Relaxed structures: HfZr2N3

In HfZr2N3, every Hf atom was replaced by Ti, Mo or Ru. Each began in the structure of HfZr2N3, and the atoms and the lattice relaxed within its symmetry.

HfZr2N3 (P-3m1), relaxed in LAK (VASP):
{"group": "P-3m1", "cell": {"a": 3.25, "c": 7.996}, "sites": [["Hf", "1a", 0, 0, 0], ["N", "1b", 0, 0, 0.5], ["N", "2d", "1/3", "2/3", 0.1572], ["Zr", "2d", "1/3", "2/3", 0.6657]]}

TiZr2N3 (P-3m1), relaxed in PBE (Quantum ESPRESSO):
{"group": "P-3m1", "cell": {"a": 3.178, "c": 7.745}, "sites": [["N", "1b", 0, 0, 0.5], ["N", "2d", "1/3", "2/3", 0.1527], ["Ti", "1a", 0, 0, 0], ["Zr", "2d", "1/3", "2/3", 0.675]]}

RuZr2N3 (P-3m1), relaxed in LAK (VASP):
{"group": "P-3m1", "cell": {"a": 3.31, "c": 7.31}, "sites": [["N", "1b", 0, 0, 0.5], ["N", "2d", "1/3", "2/3", 0.149], ["Ru", "1a", 0, 0, 0], ["Zr", "2d", "1/3", "2/3", 0.685]]}

TiZr2N3 (P-3m1), held on the lattice of HfZr2N3, relaxed in PBE (Quantum ESPRESSO):
{"group": "P-3m1", "cell": {"a": 3.235, "c": 7.941}, "sites": [["N", "1b", 0, 0, 0.5], ["N", "2d", "1/3", "2/3", 0.1543], ["Ti", "1a", 0, 0, 0], ["Zr", "2d", "1/3", "2/3", 0.6748]]}
